Crystal record: NbZr2TiSi8 (Amm2)

NbZr2TiSi8 was built from HfZr2TiSi8 (Amm2; itself made from TiSi2 by substitution) by replacing Hf by Nb.

How was it computed?
Structure relaxed by r2SCAN in the program VASP. Also run on that structure: WC (GPAW). Relaxed separately: PBEsol (VASP) and the machine-learned potential PET-OMAD-S.

Computing times, on virtual CPUs of a shared Intel Xeon server
Method | k-points | One run
r2SCAN (VASP) | 9×9×5 | not given
r2SCAN (GPAW) | 9×9×5 | 8.9 min on 8 CPUs
PBEsol (VASP) | 9×9×5 | not given
WC (GPAW) | 9×9×5 | 4.4 min on 6 CPUs
LAK (VASP) | 9×9×5 | not given
PET-OMAD-S | n/a | under 1 s on 1 CPU
One run is the wall time to compute the 12-atom cell from scratch, at fixed geometry with those k-points, plus any analysis of its bands, orbitals and charges, which differs between methods.

The density of states is a broadened average over interpolated bands, and can be 20% or more from the value at the Fermi level itself.

Where are the atoms?
data_NbZr2TiSi8
_symmetry_space_group_name_H-M 'Amm2'
_symmetry_Int_Tables_number 38
_cell_length_a 7.26
_cell_length_b 3.603
_cell_length_c 14.342
_cell_angle_alpha 90
_cell_angle_beta 90
_cell_angle_gamma 90
loop_
_atom_site_label
_atom_site_fract_x
_atom_site_fract_y
_atom_site_fract_z
Si1 0.5 0 0.4517
Si2 0.2477 0 0.5612
Si3 0.5 0 0.7465
Si4 0.2477 0 0.244
Si5 0 0 0.4537
Si6 0 0 0.7428
Ti1 0 0 0.1036
Zr1 0.2499 0 0.8931
Nb1 0.5 0 0.1052

What does the calculation predict?
Method | Formation energy (eV/atom) | Volume per atom (Å³) | Bulk modulus (GPa) | Density of states within 0.4 eV of E_F (states/eV per atom)
r2SCAN | −0.553 | 15.63 | n/a | 0.35
PBEsol | −0.664 | 15.30 | n/a | 0.37
PET-OMAD-S | −0.680 | 15.27 | 136 | n/a
WC | n/a | n/a | n/a | 0.39

It has no band gap in r2SCAN, and the states at the Fermi level are mainly Zr d, Ti d and Nb d.

What is known of its stability?
At 0 K, PET-OMAD-S finds no imaginary vibration in a supercell of 24 atoms.